Relaxed structures: Pb3Sn2SeTe4

Hydrostatic pressure was applied to Pb3Sn2SeTe4. The atoms and the lattice relaxed at each pressure.

Pb3Sn2SeTe4 (I4mm), relaxed in optB86b-vdW (VASP):
{"group": "I4mm", "cell": {"a": 4.513, "c": 31.876}, "sites": [["Pb", "2a", 0, 0, 0.0007], ["Pb", "2a", 0, 0, 0.4042], ["Pb", "2a", 0, 0, 0.798], ["Se", "2a", 0, 0, 0.5019], ["Sn", "2a", 0, 0, 0.2004], ["Sn", "2a", 0, 0, 0.5959], ["Te", "2a", 0, 0, 0.1012], ["Te", "2a", 0, 0, 0.3007], ["Te", "2a", 0, 0, 0.697], ["Te", "2a", 0, 0, 0.9001]]}

Pb3Sn2SeTe4 (I4mm), at 1.5 GPa, relaxed in r2SCAN (our DFT code):
{"group": "I4mm", "cell": {"a": 4.483, "c": 31.676}, "sites": [["Pb", "2a", 0, 0, 0.0006], ["Pb", "2a", 0, 0, 0.4028], ["Pb", "2a", 0, 0, 0.7975], ["Se", "2a", 0, 0, 0.503], ["Sn", "2a", 0, 0, 0.1994], ["Sn", "2a", 0, 0, 0.5952], ["Te", "2a", 0, 0, 0.1017], ["Te", "2a", 0, 0, 0.3011], ["Te", "2a", 0, 0, 0.6976], ["Te", "2a", 0, 0, 0.901]]}

Pb3Sn2SeTe4 (I4mm), at 1.5 GPa, relaxed in PBEsol (our DFT code):
{"group": "I4mm", "cell": {"a": 4.423, "c": 31.264}, "sites": [["Pb", "2a", 0, 0, 0.0007], ["Pb", "2a", 0, 0, 0.4046], ["Pb", "2a", 0, 0, 0.7979], ["Se", "2a", 0, 0, 0.502], ["Sn", "2a", 0, 0, 0.2008], ["Sn", "2a", 0, 0, 0.5958], ["Te", "2a", 0, 0, 0.1013], ["Te", "2a", 0, 0, 0.3006], ["Te", "2a", 0, 0, 0.6966], ["Te", "2a", 0, 0, 0.8996]]}

Pb3Sn2SeTe4 (I4mm), at 1.5 GPa, relaxed in optB86b-vdW (VASP):
{"group": "I4mm", "cell": {"a": 4.466, "c": 31.551}, "sites": [["Pb", "2a", 0, 0, 0.0008], ["Pb", "2a", 0, 0, 0.4046], ["Pb", "2a", 0, 0, 0.798], ["Se", "2a", 0, 0, 0.5017], ["Sn", "2a", 0, 0, 0.2008], ["Sn", "2a", 0, 0, 0.596], ["Te", "2a", 0, 0, 0.1011], ["Te", "2a", 0, 0, 0.3007], ["Te", "2a", 0, 0, 0.6966], ["Te", "2a", 0, 0, 0.8996]]}

Pb3Sn2SeTe4 (I4mm), at 3 GPa, relaxed in r2SCAN (our DFT code):
{"group": "I4mm", "cell": {"a": 4.442, "c": 31.371}, "sites": [["Pb", "2a", 0, 0, 0.0008], ["Pb", "2a", 0, 0, 0.4039], ["Pb", "2a", 0, 0, 0.7979], ["Se", "2a", 0, 0, 0.5022], ["Sn", "2a", 0, 0, 0.2002], ["Sn", "2a", 0, 0, 0.596], ["Te", "2a", 0, 0, 0.1013], ["Te", "2a", 0, 0, 0.3006], ["Te", "2a", 0, 0, 0.6969], ["Te", "2a", 0, 0, 0.9001]]}

Pb3Sn2SeTe4 (I4mm), at 3 GPa, relaxed in PBEsol (our DFT code):
{"group": "I4mm", "cell": {"a": 4.384, "c": 30.992}, "sites": [["Pb", "2a", 0, 0, 0.0006], ["Pb", "2a", 0, 0, 0.4048], ["Pb", "2a", 0, 0, 0.7977], ["Se", "2a", 0, 0, 0.502], ["Sn", "2a", 0, 0, 0.2011], ["Sn", "2a", 0, 0, 0.5958], ["Te", "2a", 0, 0, 0.1014], ["Te", "2a", 0, 0, 0.3009], ["Te", "2a", 0, 0, 0.6964], ["Te", "2a", 0, 0, 0.8993]]}

Pb3Sn2SeTe4 (I4mm), at 3 GPa, relaxed in optB86b-vdW (VASP):
{"group": "I4mm", "cell": {"a": 4.424, "c": 31.267}, "sites": [["Pb", "2a", 0, 0, 0.0006], ["Pb", "2a", 0, 0, 0.4048], ["Pb", "2a", 0, 0, 0.7978], ["Se", "2a", 0, 0, 0.5018], ["Sn", "2a", 0, 0, 0.2011], ["Sn", "2a", 0, 0, 0.5959], ["Te", "2a", 0, 0, 0.1013], ["Te", "2a", 0, 0, 0.3009], ["Te", "2a", 0, 0, 0.6965], ["Te", "2a", 0, 0, 0.8993]]}

Pb3Sn2SeTe4 (I4mm), at 6 GPa, relaxed in r2SCAN (our DFT code):
{"group": "I4mm", "cell": {"a": 4.371, "c": 30.878}, "sites": [["Pb", "2a", 0, 0, 0.0007], ["Pb", "2a", 0, 0, 0.4045], ["Pb", "2a", 0, 0, 0.7979], ["Se", "2a", 0, 0, 0.5021], ["Sn", "2a", 0, 0, 0.2007], ["Sn", "2a", 0, 0, 0.5961], ["Te", "2a", 0, 0, 0.1013], ["Te", "2a", 0, 0, 0.3007], ["Te", "2a", 0, 0, 0.6966], ["Te", "2a", 0, 0, 0.8995]]}

Pb3Sn2SeTe4 (I4mm), at 6 GPa, relaxed in PBEsol (our DFT code):
{"group": "I4mm", "cell": {"a": 4.316, "c": 30.535}, "sites": [["Pb", "2a", 0, 0, 0.0004], ["Pb", "2a", 0, 0, 0.4053], ["Pb", "2a", 0, 0, 0.7971], ["Se", "2a", 0, 0, 0.5022], ["Sn", "2a", 0, 0, 0.2017], ["Sn", "2a", 0, 0, 0.5955], ["Te", "2a", 0, 0, 0.1016], ["Te", "2a", 0, 0, 0.3016], ["Te", "2a", 0, 0, 0.696], ["Te", "2a", 0, 0, 0.8987]]}

Pb3Sn2SeTe4 (I4mm), at 6 GPa, relaxed in optB86b-vdW (VASP):
{"group": "I4mm", "cell": {"a": 4.355, "c": 30.792}, "sites": [["Pb", "2a", 0, 0, 0.0004], ["Pb", "2a", 0, 0, 0.4051], ["Pb", "2a", 0, 0, 0.7973], ["Se", "2a", 0, 0, 0.502], ["Sn", "2a", 0, 0, 0.2015], ["Sn", "2a", 0, 0, 0.5957], ["Te", "2a", 0, 0, 0.1016], ["Te", "2a", 0, 0, 0.3015], ["Te", "2a", 0, 0, 0.6961], ["Te", "2a", 0, 0, 0.8989]]}
